Computed properties of Na2ZnSnCl6 (R3)

Na2ZnSnCl6 was built from Na2CdSnCl6 (R3) by replacing Cd by Zn.

How was it computed?
The geometry is from r2SCAN (our DFT code, 500 eV cutoff) under symmetry constraints. Values from the hybrid HSE06 (our DFT code) and PBEsol (our DFT code) follow a separate relaxation.

Computing times, on virtual CPUs of a shared AMD EPYC server
Method | k-points | One run
r2SCAN (our DFT code) | 6×6×6 | 1.8 min on 1 CPU
PBEsol (our DFT code) | 6×6×6 | 67 s on 1 CPU
r2SCAN+SOC (our DFT code) | 6×6×6 | 1.8 min on 2 CPUs
r2SCANh (VASP) | 3×3×3 | not given
HSE06 (our DFT code) | 6×6×6 | 66 s on 8 CPUs
One run is the wall time to compute the 10-atom cell from scratch, at fixed geometry with those k-points, plus any analysis of its bands, orbitals and charges, which differs between methods.

A machine-learned potential finds that this structure, once disturbed, distorts and gains at least 26 meV per atom.

Where are the atoms?
The crystal is trigonal (R3). Its primitive cell in extended XYZ format, in Å:
10
Lattice="3.4107 1.9692 6.1845 -3.4107 1.9692 6.1845 0 -3.9383 6.1845" pbc="T T T"
Na 0 0 18.516
Na 0 0 9.386
Cl -1.327 2.096 10.621
Cl 2.479 0.101 10.621
Cl -1.152 -2.198 10.621
Cl 1.06 -1.675 7.306
Cl -1.981 -0.081 7.306
Cl 0.921 1.756 7.306
Zn 0 0 5.57
Sn 0 0 14.801

What is known of its stability?
At 0 K, r2SCAN finds no imaginary vibration at the zone centre, though the machine-learned potential PET-MAD-S 1.6 finds it unstable, with imaginary vibration in a supercell of 80 atoms (down to 27i cm⁻¹).

What does the calculation predict?
Band gap (eV): r2SCAN gives 3.19, HSE06 gives 3.80, PBEsol gives 2.60
Formation energy (eV/atom): r2SCAN gives −1.545, HSE06 gives −1.431, PBEsol gives −1.374
Volume per atom (Å³): r2SCAN gives 24.92, HSE06 gives 25.69, PBEsol gives 24.47
Bulk modulus (GPa): PBEsol gives 31

In r2SCAN the gap is indirect; the valence edge is mainly Cl p and Sn s; the conduction edge is mainly Sn p and Zn s. VdW-DF2 in the program VASP has no result, as it relaxes the crystal to another structure.